Crystal record: GaAlNSb (P-4m2)

This crystal was built from GaAlNP (P-4m2; itself made from GaP by substitution) by replacing P by Sb.

Method
The geometry is from r2SCAN (our DFT code, 500 eV cutoff) under symmetry constraints. Values from the hybrid HSE06 (our DFT code), the machine-learned potential PET-OMat-S and vdW-DF3-opt1 (Quantum ESPRESSO) follow a separate relaxation.

Computing times, on virtual CPUs of a shared AMD EPYC server
Method | k-points | One run
r2SCAN (our DFT code) | 10×10×4 | 85 s on 1 CPU
r2SCAN (VASP) | 10×10×4 | not given
vdW-DF3-opt1 (Quantum ESPRESSO) | 10×10×4 | not given
LAK (VASP) | 10×10×4 | not given
HSE06 (our DFT code) | 8×8×3 | 53 s on 4 CPUs
PET-OMat-S | n/a | under 1 s on 1 CPU
One run is the wall time to compute the 8-atom cell from scratch, at fixed geometry with those k-points, plus any analysis of its bands, orbitals and charges, which differs between methods.

The cell's proportions changed by 52% as it relaxed. A machine-learned potential finds that this structure, once disturbed, distorts and gains at least 55 meV per atom. HSE06 tends to make a metal's bands too wide and its moments too large, so a GGA is often nearer to measurement. vdW-DF3-opt1 is a nonlocal van der Waals functional of the third generation, whose exchange and kernel were fitted together to molecular dimers. The density of states is a broadened average over interpolated bands, and can be 20% or more from the value at the Fermi level itself.

Structure
data_GaAlNSb
_symmetry_space_group_name_H-M 'P-4m2'
_symmetry_Int_Tables_number 115
_cell_length_a 3.278
_cell_length_b 3.278
_cell_length_c 13.74
_cell_angle_alpha 90
_cell_angle_beta 90
_cell_angle_gamma 90
loop_
_atom_site_label
_atom_site_fract_x
_atom_site_fract_y
_atom_site_fract_z
N1 0 0 0.2815
Al1 0.5 0 0.3419
Sb1 0.5 0.5 0.5
Sb2 0.5 0.5 0
Ga1 0 0.5 0.1874

Properties
Property | Method and value
Formation energy (eV/atom) | r2SCAN gives −0.150, HSE06 gives −0.093, PET-OMat-S gives −0.135, vdW-DF3-opt1 gives −0.212
Volume per atom (Å³) | r2SCAN gives 18.45, HSE06 gives 18.35, PET-OMat-S gives 18.81, vdW-DF3-opt1 gives 18.61
Density of states at E_F (states/eV per atom) | r2SCAN gives 0.30, HSE06 gives 0.26, vdW-DF3-opt1 gives 0.34
Highest phonon at Γ (cm⁻¹) | r2SCAN gives 814, HSE06 gives 808, PET-OMat-S gives 756

It has no band gap in r2SCAN. It has none in HSE06 either.

Stability
At 0 K, r2SCAN finds it unstable, with imaginary vibration at the zone centre (down to 65i cm⁻¹).